Relaxed structures: SrHN

In SrHN, a fraction x of the Sr atoms was replaced by Ba. Every composition used one cell of 12 atoms with 4 of these sites, and the atoms and the lattice relaxed.

SrHN (Cmcm), relaxed in r2SCAN+D3(BJ):
{"group": "Cmcm", "cell": {"a": 5.197, "b": 6.235, "c": 5.439}, "sites": [["H", "4c", 0, 0.3644, 0.75], ["N", "4c", 0, 0.1983, 0.75], ["Sr", "4c", 0, 0.1911, 0.25]]}

BaSr3H4N4 (Imm2), relaxed in PBEsol:
{"group": "Imm2", "cell": {"a": 5.253, "b": 11.065, "c": 6.366}, "sites": [["Ba", "2a", 0, 0, 0.1937], ["H", "2a", 0, 0, 0.6311], ["H", "2b", 0, 0.5, 0.6506], ["H", "4d", 0, 0.2424, 0.3556], ["N", "2a", 0, 0, 0.7954], ["N", "2b", 0, 0.5, 0.8147], ["N", "4d", 0, 0.2574, 0.1934], ["Sr", "2b", 0, 0.5, 0.1901], ["Sr", "4d", 0, 0.247, 0.8133]]}

BaSrH2N2 (Amm2), relaxed in r2SCAN:
{"group": "Amm2", "cell": {"a": 5.708, "b": 5.436, "c": 6.469}, "sites": [["Ba", "2b", 0.5, 0, 0.8003], ["H", "2a", 0, 0, 0.6519], ["H", "2b", 0.5, 0, 0.3545], ["N", "2a", 0, 0, 0.8122], ["N", "2b", 0.5, 0, 0.1944], ["Sr", "2a", 0, 0, 0.1867]]}

BaSrH2N2 (Amm2), relaxed in PBEsol:
{"group": "Amm2", "cell": {"a": 5.656, "b": 5.37, "c": 6.418}, "sites": [["Ba", "2b", 0.5, 0, 0.801], ["H", "2a", 0, 0, 0.6502], ["H", "2b", 0.5, 0, 0.3558], ["N", "2a", 0, 0, 0.8133], ["N", "2b", 0.5, 0, 0.1929], ["Sr", "2a", 0, 0, 0.1867]]}

BaSrH2N2 (Amm2), relaxed in r2SCAN+D3(BJ):
{"group": "Amm2", "cell": {"a": 5.681, "b": 5.423, "c": 6.39}, "sites": [["Ba", "2b", 0.5, 0, 0.7984], ["H", "2a", 0, 0, 0.6482], ["H", "2b", 0.5, 0, 0.358], ["N", "2a", 0, 0, 0.8105], ["N", "2b", 0.5, 0, 0.1961], ["Sr", "2a", 0, 0, 0.1888]]}

Ba3SrH4N4 (Imm2), relaxed in PBEsol:
{"group": "Imm2", "cell": {"a": 5.448, "b": 11.506, "c": 6.477}, "sites": [["Ba", "2a", 0, 0, 0.8056], ["Ba", "4d", 0, 0.2483, 0.1963], ["H", "2a", 0, 0, 0.3562], ["H", "2b", 0, 0.5, 0.3441], ["H", "4d", 0, 0.2548, 0.6468], ["N", "2a", 0, 0, 0.1945], ["N", "2b", 0, 0.5, 0.1827], ["N", "4d", 0, 0.2593, 0.8082], ["Sr", "2b", 0, 0.5, 0.8143]]}

BaHN (Cmcm), relaxed in r2SCAN:
{"group": "Cmcm", "cell": {"a": 5.613, "b": 6.575, "c": 5.922}, "sites": [["Ba", "4c", 0, 0.1958, 0.25], ["H", "4c", 0, 0.3482, 0.75], ["N", "4c", 0, 0.1904, 0.75]]}

BaHN (Cmcm), relaxed in PBEsol:
{"group": "Cmcm", "cell": {"a": 5.538, "b": 6.513, "c": 5.861}, "sites": [["Ba", "4c", 0, 0.1959, 0.25], ["H", "4c", 0, 0.3494, 0.75], ["N", "4c", 0, 0.1886, 0.75]]}
